Relaxed structures: Bi4Te3

Films of Bi4Te3 with (11-20) faces were cut to different thicknesses. Each has the bulk's composition, and bare surfaces. The in-plane lattice was held at the bulk's, and all atoms relaxed.

The (11-20) surface of Bi4Te3 (R-3m), 4.4 Å film, relaxed in PBEsol (VASP):
14
Lattice="14.0595 -0.0005 0 -1.4023 7.5625 0 0 0 15.2229" pbc="T T F"
Te 9.989 0.125 6.477
Te 2.668 7.437 6.477
Bi 1.857 2.221 6.718
Bi 7.505 2.787 6.733
Bi 5.152 4.775 6.733
Bi 10.8 5.341 6.718
Te -0.701 3.781 7.56
Te 0 0 7.663
Bi 5.853 0.994 8.489
Bi 11.502 1.56 8.505
Bi 1.156 6.002 8.505
Bi 6.804 6.568 8.489
Te 3.369 3.656 8.746
Te 9.288 3.906 8.746

The (11-20) surface of Bi4Te3 (R-3m), 8.9 Å film, relaxed in PBEsol (VASP):
28
Lattice="14.0595 -0.0005 0 -1.4023 7.5625 0 0 0 19.6688" pbc="T T F"
Te 10.26 0.532 6.601
Te 2.397 7.03 6.601
Bi 1.916 1.63 6.678
Te -0.701 3.781 6.688
Bi 10.741 5.932 6.678
Bi 7.536 2.854 6.769
Bi 5.121 4.708 6.769
Te 0 0 8.636
Bi 11.757 2.218 8.616
Bi 0.9 5.344 8.616
Bi 5.988 1.102 8.673
Te 3.283 3.314 8.678
Te 9.374 4.248 8.678
Bi 6.67 6.46 8.673
Te 10.075 0.467 10.991
Bi 7.371 2.679 10.996
Te -0.701 3.781 11.033
Bi 5.287 4.883 10.996
Te 2.582 7.095 10.991
Bi 1.602 1.563 11.052
Bi 11.056 5.999 11.052
Bi 5.822 0.927 12.9
Bi 6.835 6.635 12.9
Te 0 0 12.981
Bi 11.442 2.151 12.991
Bi 1.215 5.411 12.991
Te 3.098 3.248 13.068
Te 9.559 4.314 13.068

The (11-20) surface of Bi4Te3 (R-3m), 11.1 Å film, relaxed in PBEsol (VASP):
35
Lattice="14.0595 -0.0005 0 -1.4023 7.5625 0 0 0 21.8918" pbc="T T F"
Te 10.263 0.562 6.559
Bi 1.879 1.663 6.628
Te -0.701 3.781 6.573
Bi 10.779 5.899 6.628
Te 2.394 7 6.559
Bi 7.516 2.876 6.872
Bi 5.141 4.686 6.872
Te 0 0 8.551
Bi 11.708 2.213 8.59
Bi 0.949 5.349 8.59
Bi 5.904 1.032 8.716
Bi 6.753 6.53 8.716
Te 3.206 3.213 8.77
Te 9.452 4.349 8.77
Te 10.225 0.566 10.946
Bi 1.581 1.437 10.946
Bi 7.312 2.626 10.946
Te -0.701 3.781 10.946
Bi 5.345 4.936 10.946
Bi 11.076 6.125 10.946
Te 2.433 6.996 10.946
Te 3.206 3.213 13.122
Te 9.452 4.349 13.122
Bi 5.904 1.032 13.176
Bi 6.753 6.53 13.176
Te 0 0 13.341
Bi 11.708 2.213 13.302
Bi 0.949 5.349 13.302
Bi 7.516 2.876 15.02
Bi 5.141 4.686 15.02
Te 10.263 0.562 15.332
Bi 1.879 1.663 15.264
Te -0.701 3.781 15.318
Bi 10.779 5.899 15.264
Te 2.394 7 15.332
